Relaxed structures: Si3N4

In Si3N4, one Si atom in 12 was replaced by B or In. All runs used one cell of 28 atoms, in which the atoms and the lattice relaxed.

B substituting for Si in Si3N4 (I-43d), 1 in 12, spin-polarized, relaxed in PBE (VASP):
{"group": "P-4", "cell": {"a": 6.439, "c": 6.42}, "sites": [["B", "1b", 0, 0, 0.5], ["N", "4h", 0.0297, 0.2023, 0.3546], ["N", "4h", 0.0299, 0.2811, 0.9102], ["N", "4h", 0.2174, 0.5285, 0.5947], ["N", "4h", 0.2783, 0.5292, 0.1594], ["Si", "1c", 0.5, 0.5, 0], ["Si", "2g", 0, 0.5, 0.7535], ["Si", "4h", 0.1227, 0.7542, 0.1338], ["Si", "4h", 0.2457, 0.3655, 0.3783]]}
